Relaxed structures: Li

In pure Li, a fraction x of the Li atoms was replaced by Na. Every composition used one cell of 4 atoms, and the atoms and the lattice relaxed.

Li (Im-3m), relaxed in PBEsol (Quantum ESPRESSO):
{"group": "Im-3m", "cell": {"a": 3.435}, "sites": [["Li", "2a", 0, 0, 0]]}

NaLi3 (Fm-3m), relaxed in PBEsol (Quantum ESPRESSO):
{"group": "Fm-3m", "cell": {"a": 7.303}, "sites": [["Li", "4b", 0, 0, 0.5], ["Li", "8c", 0.25, 0.25, 0.25], ["Na", "4a", 0, 0, 0]]}

NaLi3 (Fm-3m), relaxed in PBE (VASP):
{"group": "Fm-3m", "cell": {"a": 7.311}, "sites": [["Li", "4b", 0, 0, 0.5], ["Li", "8c", 0.25, 0.25, 0.25], ["Na", "4a", 0, 0, 0]]}

Na3Li (Fm-3m), relaxed in PBEsol (Quantum ESPRESSO):
{"group": "Fm-3m", "cell": {"a": 8.026}, "sites": [["Li", "4b", 0, 0, 0.5], ["Na", "4a", 0, 0, 0], ["Na", "8c", 0.25, 0.25, 0.25]]}

Na3Li (Fm-3m), relaxed in PBE (VASP):
{"group": "Fm-3m", "cell": {"a": 8.022}, "sites": [["Li", "4b", 0, 0, 0.5], ["Na", "4a", 0, 0, 0], ["Na", "8c", 0.25, 0.25, 0.25]]}

Na (Im-3m), relaxed in PBE (VASP):
{"group": "Im-3m", "cell": {"a": 4.17}, "sites": [["Na", "2a", 0, 0, 0]]}
